Monoclinic In2Sb2AlP5 from first principles

In2Sb2AlP5 was built from In2Ga2AlP5 (R3m; itself made from GaP by substitution) by replacing Ga by Sb.

Structure relaxed by PBEsol in the program VASP.

Computing times, on virtual CPUs of a shared server
Method | k-points | One run
PBEsol (VASP) | 9×9×2 | 3.9 min on 2 CPUs
One run is the wall time to compute the 10-atom cell from scratch, at fixed geometry with those k-points, plus any analysis of its bands, orbitals and charges, which differs between methods.

The cell's proportions changed by 26% as it relaxed. The density of states is a broadened average over interpolated bands, and can be 20% or more from the value at the Fermi level itself. The formation energy's elemental references include orthorhombic P.

data_In2Sb2AlP5
_symmetry_space_group_name_H-M 'Cm'
_symmetry_Int_Tables_number 8
_cell_length_a 7.583
_cell_length_b 4.49
_cell_length_c 14.708
_cell_angle_alpha 90
_cell_angle_beta 99.2
_cell_angle_gamma 90
loop_
_atom_site_label
_atom_site_fract_x
_atom_site_fract_y
_atom_site_fract_z
Al1 0.3985 0 0.1927
P1 0.9521 0 0.8527
P2 0.5461 0 0.6346
P3 0.1503 0 0.4481
P4 0.7429 0 0.2265
P5 0.3447 0 0.0287
Sb1 0.0076 0 0.0285
Sb2 0.2046 0 0.6227
In1 0.6031 0 0.8125
In2 0.8 0 0.4032

Property | PBEsol
Formation energy (eV/atom) | 0.059
Volume per atom (Å³) | 24.72
Density of states at E_F (states/eV per atom) | 0.14

It has no band gap in PBEsol.

The machine-learned potential PET-OMat-S relaxes the crystal into a higher symmetry, or very nearly so. In PBEsol it is unstable against its elements.